Relaxed structures: TaWS3Se

Sheets with different numbers of (100) layers were taken from layered TaWS3Se, stacked as in the bulk. Indices refer to the conventional cell of the ordered crystal (C2/m). Each sheet stands free in vacuum, and its atoms and in-plane lattice relaxed.

TaWS3Se (C2/m), relaxed in r2SCAN+rVV10 (VASP):
{"group": "C2/m", "cell": {"a": 25.664, "b": 3.286, "c": 5.696, "beta": 102.44}, "sites": [["S", "4i", 0.0605, 0.5, 0.2312], ["S", "4i", 0.061, 0, 0.7212], ["S", "4i", 0.1825, 0.5, 0.3481], ["Se", "4i", 0.1901, 0, 0.8469], ["Ta", "4i", 0.1214, 0.5, 0.9511], ["W", "4i", 0.1217, 0, 0.4503]]}

A sheet of TaWS3Se (C2/m), 1 layer, relaxed in PBE+D3(BJ) (VASP):
6
Lattice="5.6788 0 0 0 3.2758 0 0 0 16.2812" pbc="T T F"
S 1.922 0 6.52
S 4.706 1.638 6.5
W 3.796 0 8.05
Ta 0.95 1.638 8.045
S 4.713 1.638 9.585
Se 1.919 0 9.791

A sheet of TaWS3Se (C2/m), 2 layers, relaxed in PBE+D3(BJ) (VASP):
12
Lattice="5.6699 0 0 0 3.2695 0 0 0 22.3598" pbc="T T F"
S 1.927 0 6.501
S 4.702 1.635 6.486
W 3.798 0 8.042
Ta 0.951 1.635 8.031
S 4.712 1.635 9.578
Se 1.922 0 9.768
Se 0.828 1.635 12.592
S 3.708 0 12.782
Ta 1.799 0 14.329
W 4.622 1.635 14.318
S 3.718 0 15.874
S 0.823 1.635 15.858

A sheet of TaWS3Se (C2/m), 2 layers, relaxed in r2SCAN+rVV10 (VASP):
12
Lattice="5.7024 0 0 0 3.2878 0 0 0 22.3598" pbc="T T F"
S 1.932 0 6.431
S 4.723 1.644 6.416
Ta 0.957 1.644 7.943
W 3.81 0 7.952
S 4.733 1.644 9.471
Se 1.929 0 9.665
Se 0.836 1.644 12.695
S 3.735 0 12.889
Ta 1.809 0 14.417
W 4.658 1.644 14.408
S 3.745 0 15.943
S 0.834 1.644 15.929
